Relaxed structures: WMoSe4

One point defect at a time was put into WMoSe4: Mo-on-Se antisite (next to 3 W); Se interstitial. The perfect cell has 24 atoms. Its lattice was held, and the atoms relaxed.

A neutral Mo-on-Se antisite (next to 3 W) in WMoSe4 (P-6m2), 24-atom cell, spin-polarized, relaxed in rVV10:
{"group": "P3m1", "cell": {"a": 6.708, "c": 13.154}, "sites": [["Mo", "1b", "1/3", "2/3", 0.0019], ["Mo", "1b", "1/3", "2/3", 0.3509], ["Mo", "3d", 0.3341, 0.167, 0.004], ["Se", "1b", "1/3", "2/3", 0.6319], ["Se", "1c", "2/3", "1/3", 0.1321], ["Se", "1c", "2/3", "1/3", 0.875], ["Se", "3d", 0.166, 0.3319, 0.8748], ["Se", "3d", 0.1684, 0.3367, 0.1321], ["Se", "3d", 0.3332, 0.1666, 0.626], ["Se", "3d", 0.3372, 0.1686, 0.3687], ["W", "1c", "2/3", "1/3", 0.4985], ["W", "3d", 0.1741, 0.3482, 0.4977]]}

A neutral Se interstitial in WMoSe4 (P-6m2), 24-atom cell, relaxed in rVV10:
{"group": "P3m1", "cell": {"a": 6.708, "c": 13.154}, "sites": [["Mo", "1c", "2/3", "1/3", 0.9762], ["Mo", "3d", 0.1655, 0.331, 0.9812], ["Se", "1a", 0, 0, 0.1122], ["Se", "1a", 0, 0, 0.8545], ["Se", "1b", "1/3", "2/3", 0.2468], ["Se", "1c", "2/3", "1/3", 0.3871], ["Se", "1c", "2/3", "1/3", 0.646], ["Se", "3d", 0.0024, 0.5012, 0.8541], ["Se", "3d", 0.1625, 0.325, 0.394], ["Se", "3d", 0.1687, 0.3375, 0.6472], ["Se", "3d", 0.5024, 0.0049, 0.1055], ["W", "1a", 0, 0, 0.5252], ["W", "3d", 0.5012, 0.0024, 0.5185]]}
